Orthorhombic Ni2Pd2Cu from first principles

Ni2Pd2Cu was derived from Pd4Cu (I4/mmm) by replacing 50% of the Pd by Ni in an ordered pattern.

The geometry is from PBEsol (our DFT code, 420 eV cutoff) under symmetry constraints. Values from the machine-learned potential MACE-MPA-0, r2SCAN (our DFT code) and BEEF-vdW (VASP) follow a separate relaxation.

Computing times, on virtual CPUs of a shared AMD EPYC server
Method | k-points | One run
PBEsol (our DFT code) | 8×8×8 | 92 s on 2 CPUs
BEEF-vdW (VASP) | 8×8×8 | not given
r2SCAN (our DFT code) | 8×8×8 | 1.9 min on 2 CPUs
HSE06 (our DFT code) | 8×8×8 | 2 min on 16 CPUs
MACE-MPA-0 | n/a | under 1 s on 1 CPU
One run is the wall time to compute the 10-atom cell from scratch, at fixed geometry with those k-points, plus any analysis of its bands, orbitals and charges, which differs between methods.

BEEF-vdW is a GGA with nonlocal correlation for dispersion forces, fitted with surface chemistry in mind. The density of states is a broadened average over interpolated bands, and can be 20% or more from the value at the Fermi level itself. The spins were started parallel, and another order may lie lower. A review of the runs doubts the shear modulus from r2SCAN (our DFT code), as the result may have an error that comes from the set-up or the analysis.

The crystal is orthorhombic (Cmcm). Its primitive cell in fractional coordinates:
a, b, c = 3.682, 3.638, 9.416 Å; α, β, γ = 90°, 101.27°, 90°
Cu 0.0001 0 0.0002
Cu 0.4999 0.5 0.9998
Ni 0.8004 0 0.6009
Ni 0.6996 0.5 0.3991
Ni 0.099 0.5 0.1979
Ni 0.401 0 0.8021
Pd 0.3012 0.5 0.6024
Pd 0.1988 0 0.3976
Pd 0.5966 0 0.1932
Pd 0.9034 0.5 0.8068

Property | PBEsol | MACE-MPA-0 | r2SCAN | BEEF-vdW
Formation energy (eV/atom) | 0.028 | 0.021 | 0.025 | 0.018
Spin moment per atom (μB) | 0.36 | n/a | 0.40 | 0.36
Volume per atom (Å³) | 12.37 | 13.04 | 12.62 | 13.32
Bulk modulus (GPa) | 200 | 163 | 186 | n/a
Density of states within 0.4 eV of E_F (states/eV per atom) | 1.31 | n/a | 1.00 | 1.31
Shear modulus (GPa) | 67 | 61 | 44 | n/a

It has no band gap in PBEsol, and the states at the Fermi level are mainly Ni d and Pd d.

At 0 K, PBEsol finds no imaginary vibration at the zone centre, though r2SCAN finds it unstable, with imaginary vibration at the zone centre (down to 408i cm⁻¹). In PBEsol it is unstable against its elements.